Relaxed structures: Sr3HfGe2O9

In Sr3HfGe2O9, one O atom in 27 (next to 1 Ge and 1 Hf) was replaced by P, S or Se. All runs used one cell of 45 atoms, in which the atoms and the lattice relaxed.

Sr3HfGe2O9 (P-3m1), relaxed in HSE06:
{"group": "P-3m1", "cell": {"a": 5.507, "c": 6.778}, "sites": [["Ge", "2d", "1/3", "2/3", 0.1634], ["Hf", "1b", 0, 0, 0.5], ["O", "3e", 0, 0.5, 0], ["O", "6i", 0.1733, 0.3466, 0.3221], ["Sr", "1a", 0, 0, 0], ["Sr", "2d", "1/3", "2/3", 0.6817]]}

Sr3HfGe2O9 (P-3m1), relaxed in PBEsol:
{"group": "P-3m1", "cell": {"a": 5.506, "c": 6.775}, "sites": [["Ge", "2d", "1/3", "2/3", 0.8365], ["Hf", "1b", 0, 0, 0.5], ["O", "3e", 0, 0.5, 0], ["O", "6i", 0.1729, 0.3458, 0.6772], ["Sr", "1a", 0, 0, 0], ["Sr", "2d", "1/3", "2/3", 0.319]]}

Sr3HfGe2O9 (P-3m1), relaxed in r2SCAN+D3(BJ):
{"group": "P-3m1", "cell": {"a": 5.497, "c": 6.761}, "sites": [["Ge", "2d", "1/3", "2/3", 0.8373], ["Hf", "1b", 0, 0, 0.5], ["O", "3e", 0, 0.5, 0], ["O", "6i", 0.1734, 0.3468, 0.6776], ["Sr", "1a", 0, 0, 0], ["Sr", "2d", "1/3", "2/3", 0.3207]]}

P substituting for O (next to 1 Ge and 1 Hf) in Sr3HfGe2O9 (P-3m1), 1 in 27, spin-polarized, relaxed in HSE06:
45
Lattice="5.7103 -0.0602 6.9682 -2.7712 4.7689 6.8543 -2.7602 -4.8734 6.9337" pbc="T T T"
Hf 0.03 0.052 3.477
O 1.489 -0.869 4.682
O 0.224 1.632 4.719
O -1.336 -0.837 4.756
O -1.373 -2.646 6.867
O 1.38 -2.423 6.907
Sr 0.058 -0.044 6.901
O 2.822 -0.022 6.944
Sr 5.564 -0.085 7.004
O 1.327 2.205 7.046
O -1.561 2.084 7.099
Ge 0.043 -3.253 8.036
Ge 2.889 1.551 8.073
Ge -2.688 1.523 8.304
Sr -2.728 -1.742 8.863
Sr 2.889 -1.612 9.025
O -1.284 -4.097 9.124
O -0.056 -1.675 9.068
Sr 0.047 3.151 9.121
O 1.551 0.774 9.163
O 4.257 0.81 9.207
O -2.824 3.091 9.215
O -1.538 0.65 9.405
Hf 0.156 -0.104 10.374
O 1.324 4.017 11.42
P -3.945 -1.059 11.539
O 1.72 -0.94 11.463
O 0.091 1.596 11.533
O 2.976 -3.256 11.617
Sr -2.67 1.69 11.643
Sr 0.152 -3.341 11.679
O -0.895 -1.037 11.86
Sr 2.842 1.39 11.887
Ge 0.076 3.164 12.6
Ge 2.963 -1.729 12.65
Ge -2.279 -1.65 12.799
O 1.367 2.456 13.673
O 1.44 -2.63 13.802
O 2.861 -0.342 13.841
Sr 0.241 0.051 13.816
O -2.476 -0.157 13.963
O 0.052 -1.69 15.934
O 1.477 0.812 15.887
O -1.369 0.924 16.071
Hf -0.017 -0.046 17.138

P substituting for O (next to 1 Ge and 1 Hf) in Sr3HfGe2O9 (P-3m1), 1 in 27, spin-polarized, relaxed in PBEsol:
45
Lattice="5.6582 -0.0973 6.8771 -2.8189 4.7856 6.7993 -2.7587 -4.8766 6.8883" pbc="T T T"
Hf 0.018 -0.016 3.438
O 1.479 -0.969 4.574
O -1.383 -0.8 4.72
O 0.323 1.47 4.781
O -1.412 -2.443 6.829
O 1.413 -2.431 6.846
O 2.734 0.017 6.833
Sr 0.051 -0.087 6.855
Sr 5.53 -0.098 6.938
O -1.469 2.094 7.014
O 1.353 2.432 7.108
Ge -0.005 -3.273 7.944
Ge 2.85 1.524 8.012
Ge -2.747 1.47 8.099
Sr -2.775 -1.717 8.865
O -1.358 -4.057 9.046
O 0.018 -1.744 9.026
Sr 2.851 -1.666 8.968
Sr -0.083 3.142 9.038
O 4.199 0.725 9.115
O 1.484 0.767 9.082
O -2.825 3.073 9.094
O -1.585 0.6 9.288
Hf 0.085 -0.126 10.28
O 1.25 3.984 11.315
O 1.645 -0.925 11.395
Sr 0.161 -3.373 11.523
O 2.873 -3.243 11.451
P -4 -0.967 11.538
O 0.05 1.539 11.463
Sr -2.75 1.686 11.501
O -0.978 -1.11 11.706
Sr 2.755 1.401 11.682
Ge 0.013 3.131 12.492
Ge -2.358 -1.827 12.629
Ge 2.876 -1.732 12.566
O -2.808 -0.007 13.63
O 1.36 2.475 13.587
O 1.446 -2.629 13.672
Sr 0.107 -0.009 13.686
O 2.708 -0.222 13.76
O -1.481 0.721 15.83
O 1.352 0.825 15.769
O 0.158 -1.776 15.91
Hf -0.073 -0.069 16.994

P substituting for O (next to 1 Ge and 1 Hf) in Sr3HfGe2O9 (P-3m1), 1 in 27, spin-polarized, relaxed in r2SCAN:
45
Lattice="5.7009 -0.0719 6.946 -2.7827 4.7684 6.8377 -2.759 -4.8734 6.9225" pbc="T T T"
Hf 0.026 0.024 3.467
O 1.487 -0.885 4.663
O -1.361 -0.83 4.743
O 0.236 1.59 4.732
O -1.385 -2.593 6.851
O 1.393 -2.419 6.894
Sr 0.051 -0.054 6.89
O 2.829 -0.011 6.922
Sr 5.575 -0.113 7
O 1.348 2.246 7.045
O -1.523 2.121 7.074
Ge 0.038 -3.262 8.013
Ge 2.883 1.538 8.058
Ge -2.705 1.486 8.215
Sr -2.73 -1.74 8.882
Sr 2.893 -1.637 9.036
O -1.303 -4.091 9.1
O -0.036 -1.701 9.062
O 1.542 0.763 9.147
Sr 0.013 3.136 9.098
O 4.247 0.795 9.189
O -2.83 3.071 9.176
O -1.537 0.639 9.353
Hf 0.135 -0.113 10.35
O 1.307 3.993 11.398
P -3.962 -1.027 11.526
O 1.692 -0.93 11.475
O 0.071 1.582 11.509
Sr 0.152 -3.348 11.636
O 2.945 -3.247 11.568
Sr -2.689 1.681 11.586
O -0.935 -1.055 11.807
Sr 2.825 1.391 11.798
Ge 0.064 3.145 12.578
Ge 2.938 -1.735 12.651
Ge -2.315 -1.697 12.753
O 1.372 2.437 13.652
O 1.464 -2.602 13.771
O 2.857 -0.278 13.84
Sr 0.208 0.021 13.781
O -2.547 -0.129 13.88
O 0.07 -1.722 15.926
O 1.451 0.801 15.863
O -1.397 0.871 16.012
Hf -0.03 -0.058 17.103

P substituting for O (next to 1 Ge and 1 Hf) in Sr3HfGe2O9 (P-3m1), 1 in 27, spin-polarized, relaxed in r2SCAN+D3(BJ):
45
Lattice="5.6754 -0.0707 6.9196 -2.768 4.7517 6.8105 -2.7421 -4.8507 6.8919" pbc="T T T"
Hf 0.026 0.021 3.452
O 1.479 -0.88 4.647
O -1.366 -0.829 4.715
O 0.22 1.58 4.721
O -1.367 -2.565 6.818
O 1.408 -2.409 6.87
Sr 0.047 -0.055 6.864
O 2.838 -0.018 6.9
Sr 5.567 -0.115 6.973
O -1.472 2.142 7.033
O 1.361 2.226 7.015
Ge 0.039 -3.247 7.98
Ge 2.872 1.53 8.031
Ge -2.702 1.488 8.13
Sr -2.711 -1.72 8.854
O -0.035 -1.689 9.023
Sr 2.886 -1.632 9.021
O -1.299 -4.062 9.062
O 1.541 0.757 9.121
O -2.816 3.067 9.119
Sr 0.008 3.115 9.073
O 4.227 0.801 9.157
O -1.524 0.656 9.295
Hf 0.12 -0.111 10.31
O 1.676 -0.925 11.442
O 1.304 3.968 11.364
O 2.933 -3.233 11.524
P -3.937 -1.011 11.464
O 0.073 1.576 11.473
Sr -2.674 1.674 11.52
Sr 0.148 -3.332 11.588
Sr 2.812 1.393 11.709
O -0.95 -1.051 11.757
Ge 0.072 3.13 12.544
Ge 2.921 -1.726 12.607
Ge -2.327 -1.699 12.719
O 1.403 2.41 13.609
O 1.478 -2.57 13.717
Sr 0.206 0.013 13.723
O 2.861 -0.238 13.79
O -2.538 -0.127 13.827
O 1.445 0.803 15.804
O 0.073 -1.713 15.863
O -1.397 0.873 15.953
Hf -0.025 -0.052 17.033

S substituting for O (next to 1 Ge and 1 Hf) in Sr3HfGe2O9 (P-3m1), 1 in 27, relaxed in HSE06:
45
Lattice="5.6709 -0.0965 6.9261 -2.7456 4.7694 6.7848 -2.6686 -4.8294 6.8584" pbc="T T T"
Hf 0.045 0.018 3.45
O -1.38 -0.863 4.642
O 1.494 -0.904 4.652
O 0.178 1.518 4.782
O -1.231 -2.569 6.79
O -2.677 -0.081 6.822
Sr 0.074 -0.096 6.858
O 2.94 -0.089 6.927
Sr 5.605 -0.068 6.949
O 1.492 2.17 6.926
O -1.244 2.245 6.97
Ge 0.088 -3.262 7.972
Ge -2.697 1.578 7.954
Ge 2.87 1.522 8.051
Sr -2.664 -1.648 8.844
O 0.035 -1.678 8.996
Sr 2.909 -1.64 9.034
O -2.751 3.119 9.009
O -1.242 -4.015 9.054
O 1.558 0.735 9.118
Sr 0.035 3.098 9.085
O -1.464 0.741 9.18
O 4.228 0.822 9.18
Hf 0.085 -0.109 10.291
S -3.886 -0.909 11.386
O 1.358 3.935 11.396
O 2.89 -3.192 11.496
O 1.63 -0.878 11.482
O 0.125 1.579 11.473
Sr -2.638 1.67 11.465
Sr 0.169 -3.311 11.602
Sr 2.857 1.425 11.553
O -1.075 -1.04 11.669
Ge 0.133 3.116 12.54
Ge 2.908 -1.695 12.562
Ge -2.409 -1.789 12.756
O 1.624 2.329 13.603
O 1.606 -2.519 13.73
Sr 0.206 -0.038 13.67
O -1.202 2.315 13.67
O -2.443 -0.198 13.836
O 0.098 -1.697 15.827
O 1.512 0.789 15.782
O -1.351 0.881 15.927
Hf 0.046 -0.013 16.99

S substituting for O (next to 1 Ge and 1 Hf) in Sr3HfGe2O9 (P-3m1), 1 in 27, relaxed in PBEsol:
45
Lattice="5.655 -0.0868 6.9093 -2.7491 4.771 6.7842 -2.6813 -4.8274 6.8515" pbc="T T T"
Hf 0.041 0.025 3.44
O -1.375 -0.861 4.628
O 1.49 -0.889 4.634
O 0.161 1.527 4.759
O -1.269 -2.571 6.748
O -2.663 -0.083 6.829
Sr 0.064 -0.085 6.845
O 2.951 -0.103 6.927
Sr 5.584 -0.064 6.93
O 1.474 2.128 6.902
O -1.242 2.253 6.969
Ge -2.713 1.583 7.946
Ge 0.069 -3.251 7.951
Ge 2.859 1.533 8.041
Sr -2.673 -1.642 8.853
O -1.275 -4.008 9.02
O -0.012 -1.653 8.967
Sr 2.89 -1.632 9.041
O -2.774 3.132 9.004
O 1.542 0.736 9.114
Sr 0.024 3.099 9.081
O -1.481 0.757 9.194
O 4.21 0.846 9.183
Hf 0.071 -0.103 10.281
S -3.9 -0.888 11.379
Sr -2.648 1.684 11.432
O 1.354 3.936 11.383
O 2.859 -3.189 11.473
O 1.618 -0.867 11.464
Sr 2.85 1.43 11.529
O 0.104 1.581 11.461
Sr 0.155 -3.303 11.589
O -1.079 -1.042 11.656
Ge 0.119 3.124 12.528
Ge 2.908 -1.697 12.555
Ge -2.431 -1.78 12.742
Sr 0.197 -0.03 13.648
O 1.618 2.316 13.579
O 1.569 -2.51 13.721
O -1.23 2.323 13.662
O -2.424 -0.198 13.845
O 0.045 -1.672 15.802
O 1.474 0.796 15.768
O -1.388 0.92 15.941
Hf 0.013 -0.001 16.97

S substituting for O (next to 1 Ge and 1 Hf) in Sr3HfGe2O9 (P-3m1), 1 in 27, relaxed in r2SCAN:
45
Lattice="5.6719 -0.0916 6.9259 -2.7495 4.7762 6.7909 -2.6763 -4.8329 6.8607" pbc="T T T"
Hf 0.045 0.018 3.451
O -1.385 -0.86 4.639
O 1.495 -0.902 4.65
O 0.177 1.522 4.778
O -1.248 -2.56 6.786
O -2.681 -0.073 6.827
Sr 0.074 -0.092 6.862
O 2.936 -0.084 6.928
O 1.491 2.184 6.926
Sr 5.607 -0.067 6.954
O -1.244 2.252 6.975
Ge 0.084 -3.261 7.97
Ge -2.703 1.58 7.957
Ge 2.869 1.529 8.05
Sr -2.668 -1.649 8.862
O 0.029 -1.678 9.002
O -2.755 3.124 9.016
O -1.251 -4.013 9.054
Sr 2.908 -1.638 9.052
O 1.553 0.742 9.12
Sr 0.035 3.105 9.095
O -1.467 0.744 9.185
O 4.227 0.826 9.184
Hf 0.081 -0.105 10.296
S -3.902 -0.907 11.395
O 1.356 3.943 11.402
O 2.885 -3.191 11.495
O 1.625 -0.878 11.485
Sr 2.855 1.428 11.548
O 0.119 1.584 11.479
Sr -2.643 1.671 11.462
Sr 0.165 -3.307 11.593
O -1.088 -1.033 11.667
Ge 0.128 3.124 12.548
Ge 2.912 -1.696 12.571
Ge -2.423 -1.785 12.758
O 1.617 2.337 13.611
O 1.595 -2.514 13.736
Sr 0.202 -0.039 13.677
O -1.215 2.323 13.679
O -2.454 -0.184 13.84
O 0.089 -1.694 15.837
O 1.507 0.795 15.795
O -1.362 0.885 15.937
Hf 0.038 -0.008 16.999

S substituting for O (next to 1 Ge and 1 Hf) in Sr3HfGe2O9 (P-3m1), 1 in 27, relaxed in r2SCAN+D3(BJ):
45
Lattice="5.6519 -0.0879 6.9025 -2.7415 4.7628 6.7717 -2.671 -4.8169 6.8385" pbc="T T T"
Hf 0.044 0.018 3.439
O -1.383 -0.856 4.621
O 1.491 -0.897 4.634
O 0.176 1.52 4.762
O -1.255 -2.539 6.757
O -2.673 -0.065 6.807
Sr 0.073 -0.088 6.842
O 2.924 -0.083 6.906
Sr 5.59 -0.066 6.931
O 1.487 2.183 6.905
O -1.238 2.253 6.953
Ge 0.082 -3.248 7.94
Ge -2.7 1.576 7.926
Ge 2.861 1.526 8.022
Sr -2.662 -1.641 8.842
O -1.254 -3.996 9.017
O 0.024 -1.671 8.971
Sr 2.897 -1.63 9.034
O -2.748 3.115 8.988
O 1.546 0.741 9.091
Sr 0.033 3.098 9.07
O -1.465 0.746 9.156
O 4.21 0.826 9.156
Hf 0.079 -0.102 10.264
S -3.895 -0.903 11.36
O 0.117 1.581 11.447
Sr -2.637 1.664 11.418
O 1.352 3.93 11.372
O 2.873 -3.179 11.457
O 1.616 -0.877 11.451
Sr 2.843 1.426 11.504
Sr 0.162 -3.292 11.551
O -1.092 -1.026 11.628
Ge 2.906 -1.692 12.538
Ge 0.124 3.118 12.512
Ge -2.424 -1.777 12.72
Sr 0.199 -0.041 13.634
O -1.217 2.321 13.638
O 1.613 2.33 13.573
O 1.585 -2.502 13.694
O -2.455 -0.173 13.792
O 1.498 0.796 15.748
O 0.084 -1.687 15.788
O -1.366 0.885 15.89
Hf 0.033 -0.005 16.947

Se substituting for O (next to 1 Ge and 1 Hf) in Sr3HfGe2O9 (P-3m1), 1 in 27, relaxed in HSE06:
45
Lattice="5.8243 -0.1894 7.0264 -2.7461 4.7767 6.7587 -2.5837 -4.875 6.8937" pbc="T T T"
Hf 0.035 0.049 3.454
O -1.395 -0.887 4.602
O 1.485 -0.935 4.712
O 0.238 1.482 4.832
O -2.612 -0.211 6.793
O -0.988 -2.758 6.878
Sr 0.088 -0.155 6.894
O 1.632 2.041 6.926
O 3.083 -0.212 6.99
Sr 5.67 -0.102 7.025
O -1.048 2.141 7.091
Ge -2.642 1.631 7.958
Ge 0.232 -3.377 8.065
Ge 2.965 1.48 8.096
Sr -2.572 -1.688 8.778
O 0.17 -1.741 9.062
Sr 3.035 -1.7 9.07
O -2.655 3.116 9.063
Sr 0.089 3.058 9.15
O -1.07 -4.098 9.19
O -1.403 0.667 9.223
O 1.683 0.67 9.185
O 4.386 0.754 9.243
Hf 0.139 -0.166 10.328
Se -3.794 -0.974 11.426
Sr -2.667 1.709 11.405
O 1.408 3.9 11.43
O 1.731 -0.94 11.523
O 0.251 1.556 11.516
Sr 0.287 -3.376 11.632
O 3.061 -3.289 11.632
Sr 2.904 1.351 11.575
O -0.92 -1.119 11.763
Ge 0.094 3.138 12.499
Ge 2.973 -1.731 12.572
Ge -2.233 -1.896 12.89
Sr 0.364 -0.044 13.738
O -0.967 2.242 13.723
O 2.026 2.163 13.745
O 1.787 -2.656 13.824
O -2.189 -0.363 14.002
O 0.258 -1.782 15.908
O 1.727 0.687 15.912
O -1.158 0.857 16.002
Hf 0.223 -0.094 17.055

Se substituting for O (next to 1 Ge and 1 Hf) in Sr3HfGe2O9 (P-3m1), 1 in 27, relaxed in PBEsol:
45
Lattice="5.706 -0.12 6.9532 -2.7499 4.7776 6.7848 -2.6556 -4.8543 6.8772" pbc="T T T"
Hf 0.051 0.039 3.457
O -1.367 -0.871 4.642
O 1.507 -0.904 4.659
O 0.199 1.498 4.805
O -1.193 -2.651 6.778
O -2.661 -0.109 6.824
Sr 0.07 -0.116 6.863
O 1.506 2.043 6.936
O 3.01 -0.136 6.978
Sr 5.609 -0.078 6.986
O -1.21 2.209 7.02
Ge 0.109 -3.29 7.988
Ge -2.703 1.592 7.964
Ge 2.888 1.51 8.091
Sr -2.631 -1.675 8.798
O 0.009 -1.667 8.987
O -2.769 3.137 9.025
O -1.234 -4.045 9.068
Sr 2.928 -1.655 9.075
Sr 0.033 3.071 9.131
O -1.48 0.73 9.234
O 1.583 0.713 9.175
O 4.263 0.839 9.231
Hf 0.08 -0.136 10.314
Se -3.839 -0.911 11.383
Sr -2.633 1.737 11.444
O 1.368 3.933 11.394
O 2.913 -3.222 11.515
O 1.667 -0.89 11.477
O 0.137 1.56 11.492
Sr 0.199 -3.362 11.649
Sr 2.864 1.382 11.561
O -0.98 -1.106 11.739
Ge 2.924 -1.717 12.567
Ge 0.153 3.106 12.56
Ge -2.34 -1.835 12.834
O 1.691 2.299 13.603
Sr 0.255 -0.034 13.686
O -1.167 2.297 13.7
O 1.64 -2.562 13.76
O -2.32 -0.286 13.954
O 0.082 -1.695 15.83
O 1.512 0.78 15.794
O -1.349 0.934 15.998
Hf 0.042 -0.022 16.997

Se substituting for O (next to 1 Ge and 1 Hf) in Sr3HfGe2O9 (P-3m1), 1 in 27, relaxed in r2SCAN:
45
Lattice="5.7384 -0.1349 6.9797 -2.7501 4.7819 6.7879 -2.6423 -4.8652 6.8904" pbc="T T T"
Hf 0.053 0.031 3.472
O -1.38 -0.879 4.652
O 1.514 -0.917 4.69
O 0.208 1.492 4.826
O -1.124 -2.678 6.841
O -2.675 -0.115 6.809
Sr 0.082 -0.131 6.887
O 3.017 -0.13 6.985
Sr 5.644 -0.076 7.017
O 1.538 2.082 6.952
O -1.198 2.2 7.033
Ge 0.142 -3.32 8.026
Ge -2.7 1.6 7.966
Ge 2.903 1.498 8.1
Sr -2.621 -1.682 8.8
O 0.068 -1.706 9.038
O -2.745 3.127 9.041
O -1.187 -4.069 9.128
Sr 2.956 -1.668 9.091
Sr 0.047 3.073 9.148
O -1.464 0.708 9.223
O 1.601 0.708 9.179
O 4.295 0.813 9.238
Hf 0.088 -0.142 10.327
Se -3.83 -0.928 11.407
O 1.385 3.927 11.424
O 1.679 -0.901 11.492
O 0.166 1.561 11.513
Sr -2.624 1.724 11.477
Sr 0.214 -3.377 11.649
O 2.952 -3.231 11.551
Sr 2.878 1.382 11.574
O -0.978 -1.106 11.756
Ge 2.913 -1.708 12.57
Ge 0.169 3.104 12.583
Ge -2.321 -1.851 12.859
O 1.735 2.298 13.649
Sr 0.27 -0.048 13.723
O -1.111 2.287 13.729
O 1.685 -2.573 13.778
O -2.318 -0.298 13.965
O 1.566 0.761 15.831
O 0.143 -1.733 15.874
O -1.301 0.885 16.005
Hf 0.092 -0.043 17.037

Se substituting for O (next to 1 Ge and 1 Hf) in Sr3HfGe2O9 (P-3m1), 1 in 27, relaxed in r2SCAN+D3(BJ):
45
Lattice="5.7096 -0.1252 6.9515 -2.741 4.7683 6.7706 -2.6406 -4.8455 6.8658" pbc="T T T"
Hf 0.054 0.032 3.456
O -1.374 -0.87 4.634
O 1.51 -0.91 4.663
O 0.211 1.49 4.809
O -1.164 -2.634 6.793
O -2.664 -0.103 6.8
Sr 0.087 -0.122 6.865
O 1.522 2.09 6.94
O 2.987 -0.125 6.958
Sr 5.618 -0.079 6.987
O -1.201 2.207 7.003
Ge -2.687 1.587 7.943
Ge 0.129 -3.293 7.981
Ge 2.893 1.501 8.072
Sr -2.616 -1.675 8.786
O 0.052 -1.69 8.998
O -2.737 3.119 9.011
O -1.203 -4.038 9.073
Sr 2.943 -1.657 9.068
Sr 0.046 3.07 9.118
O -1.458 0.717 9.195
O 1.594 0.712 9.153
O 4.27 0.816 9.206
Hf 0.091 -0.137 10.298
Se -3.826 -0.923 11.366
Sr -2.617 1.718 11.43
O 1.375 3.92 11.389
O 2.931 -3.215 11.508
O 1.669 -0.901 11.469
Sr 2.864 1.378 11.54
O 0.155 1.56 11.48
Sr 0.21 -3.351 11.608
O -0.987 -1.094 11.717
Ge 2.922 -1.711 12.549
Ge 0.161 3.102 12.544
Ge -2.328 -1.836 12.815
O 1.703 2.3 13.605
O 1.66 -2.56 13.738
Sr 0.264 -0.046 13.676
O -1.141 2.29 13.68
O -2.335 -0.269 13.906
O 0.129 -1.715 15.821
O 1.549 0.771 15.781
O -1.315 0.896 15.953
Hf 0.074 -0.031 16.979
